Relaxed structures: In3GaSb4

In In3GaSb4, every Sb atom was replaced by P, As or Bi. Each began in the structure of In3GaSb4, and the atoms and the lattice relaxed within its symmetry.

In3GaP4 (Cm), relaxed in PBE (VASP):
{"group": "Cm", "cell": {"a": 13.706, "b": 4.129, "c": 7.168, "beta": 99.91}, "sites": [["Ga", "2a", 0.2499, 0.5, 0.251], ["In", "2a", 0.0027, 0, 0.0059], ["In", "2a", 0.2501, 0, 0.7501], ["In", "2a", 0.4977, 0, 0.4941], ["P", "2a", 0.1886, 0.5, 0.5471], ["P", "2a", 0.1938, 0, 0.0797], ["P", "2a", 0.427, 0.5, 0.3084], ["P", "2a", 0.4402, 0, 0.8135]]}

In3GaAs4 (Cm), relaxed in PBE (VASP):
{"group": "Cm", "cell": {"a": 14.255, "b": 4.296, "c": 7.455, "beta": 99.93}, "sites": [["As", "2a", 0.1886, 0.5, 0.5481], ["As", "2a", 0.1933, 0, 0.0786], ["As", "2a", 0.4277, 0.5, 0.3088], ["As", "2a", 0.44, 0, 0.8134], ["Ga", "2a", 0.2498, 0.5, 0.2508], ["In", "2a", 0.0025, 0, 0.0056], ["In", "2a", 0.25, 0, 0.7502], ["In", "2a", 0.498, 0, 0.4945]]}

In3GaBi4 (Cm), relaxed in PBE (VASP):
{"group": "Cm", "cell": {"a": 15.796, "b": 4.779, "c": 8.284, "beta": 99.93}, "sites": [["Bi", "2a", 0.1892, 0.5, 0.5506], ["Bi", "2a", 0.193, 0, 0.0767], ["Bi", "2a", 0.4289, 0.5, 0.3095], ["Bi", "2a", 0.4396, 0, 0.8133], ["Ga", "2a", 0.2489, 0.5, 0.2495], ["In", "2a", 0.0023, 0, 0.005], ["In", "2a", 0.2494, 0, 0.7504], ["In", "2a", 0.4987, 0, 0.495]]}

In3GaBi4 (Cm), held on the lattice of In3GaSb4, relaxed in PBE (VASP):
{"group": "Cm", "cell": {"a": 15.311, "b": 4.63, "c": 7.991, "beta": 100.11}, "sites": [["Bi", "2a", 0.0603, 0.5, 0.1866], ["Bi", "2a", 0.072, 0, 0.6894], ["Bi", "2a", 0.3071, 0.5, 0.9231], ["Bi", "2a", 0.3102, 0, 0.4503], ["Ga", "2a", 0.2517, 0, 0.7526], ["In", "2a", 0.0004, 0.5, 0.5051], ["In", "2a", 0.2507, 0.5, 0.2494], ["In", "2a", 0.4977, 0.5, 0.9934]]}
